Computed properties of ZrOS (P3m1)

ZrOS was modelled from PtOTe (P3m1; itself made from NiO2 by substitution) by replacing Te by S, then replacing Pt by Zr.

We optimised the atoms and lattice with plane-wave rev-vdW-DF2 in VASP, keeping the symmetry. We then ran G0W0@PBE (ABINIT), r2SCAN (VASP) and the hybrid HSE06@PBE (GPAW) on the result.

Computing times, on virtual CPUs of a shared server
Method | k-points | One run
rev-vdW-DF2 (VASP) | 13×13×9 | not given
r2SCAN (VASP) | 13×13×9 | not given
HSE06@PBE (GPAW) | 7×7×5 | 3.1 min on 2 CPUs
G0W0@PBE (ABINIT) | 6×6×4 | not given
One run is the wall time to compute the 3-atom cell from scratch, at fixed geometry with those k-points, plus any analysis of its bands, orbitals and charges, which differs between methods.

The G0W0@PBE gap is rough, as its k-mesh is coarse. The formation energy's elemental references include the S8 molecule.

data_ZrOS
_symmetry_space_group_name_H-M 'P3m1'
_symmetry_Int_Tables_number 156
_cell_length_a 3.464
_cell_length_b 3.464
_cell_length_c 4.936
_cell_angle_alpha 90
_cell_angle_beta 90
_cell_angle_gamma 120
loop_
_atom_site_label
_atom_site_fract_x
_atom_site_fract_y
_atom_site_fract_z
O1 0 0 0.7052
S1 0.6667 0.3333 0.2325
Zr1 0.3333 0.6667 0.5623

Zr has 3 O at 2.12 and 3 S at 2.58 Å.

Property | Method and value
Band gap (eV) | rev-vdW-DF2 gives 1.64, G0W0@PBE gives 3.01, r2SCAN gives 2.02, HSE06@PBE gives 2.88
Formation energy (eV/atom) | rev-vdW-DF2 gives −2.536
Volume per atom (Å³) | rev-vdW-DF2 gives 17.10
Bulk modulus (GPa) | rev-vdW-DF2 gives 63
Harmonic-mean electron mass (m_e) | r2SCAN gives 1.216
Harmonic-mean hole mass (m_e) | r2SCAN gives 0.51

In rev-vdW-DF2 the gap is indirect; the valence edge is mainly S p; the conduction edge is mainly Zr d. Local-orbital vdW-DF in the program SIESTA disagrees on the volume per atom, giving 18.86 Å³. LDA in the program Quantum ESPRESSO disagrees on the harmonic-mean electron mass, giving 0.883 m_e.

At 0 K, rev-vdW-DF2 finds no imaginary vibration at the zone centre.